Crystal record: Ge3PO4F3 (P1)

The starting structure is a calculated one from the Alexandria database (agm002177223).

PBEsol: plane-wave DFT (our DFT code), gave the structure
SevenNet-l3i5: machine-learned potential, relaxed for itself

Computing times, on virtual CPUs of a shared AMD EPYC server
Method | k-points | One run
PBEsol (our DFT code) | 6×5×4 | 56 s on 1 CPU
r2SCAN (VASP) | 6×5×4 | not given
TASK (VASP) | 6×5×4 | not given
HISS (our DFT code) | 3×2×2 | 82 s on 1 CPU
HSE06 (our DFT code) | 3×2×2 | 1.7 min on 1 CPU
HSE06 (VASP) | 4×3×3 | not given
SevenNet-l3i5 | n/a | under 1 s on 1 CPU
One run is the wall time to compute the 11-atom cell from scratch, at fixed geometry with those k-points, plus any analysis of its bands, orbitals and charges, which differs between methods. Semilocal runs correct the energies, forces and stresses of HISS (our DFT code) and HSE06 (our DFT code) for a coarse k-mesh, and a single run's time leaves them out.

The formation energy's elemental references include orthorhombic P.

The crystal is triclinic (P1). Its primitive cell in POSCAR format:
Ge3PO4F3
1.0
4.565 -0.0374 0.0289
-1.5496 6.6954 -0.0055
-1.7405 -3.0837 5.9817
O F P Ge
4 3 1 3
Direct
0.0864 0.9917 0.6124
0.4231 0.8224 0.4197
0.6003 0.993 0.844
0.6134 0.2491 0.6558
0.2182 0.4618 0.9762
0.788 0.9041 0.1788
0.8958 0.6868 0.7984
0.4432 0.017 0.6347
0.0144 0.0025 0.9935
0.0418 0.4122 0.689
0.7416 0.7153 0.3293

P has 4 O at 1.54 to 1.56 Å.

At 0 K, PBEsol finds no imaginary vibration at the zone centre.

Property | PBEsol | SevenNet-l3i5
Formation energy (eV/atom) | −1.914 | −1.928
Mean static permittivity | 12.5 | n/a
Bulk modulus (GPa) | 10 | 10
Mean electronic permittivity | 3.08 | n/a
Shear modulus (GPa) | 8 | 7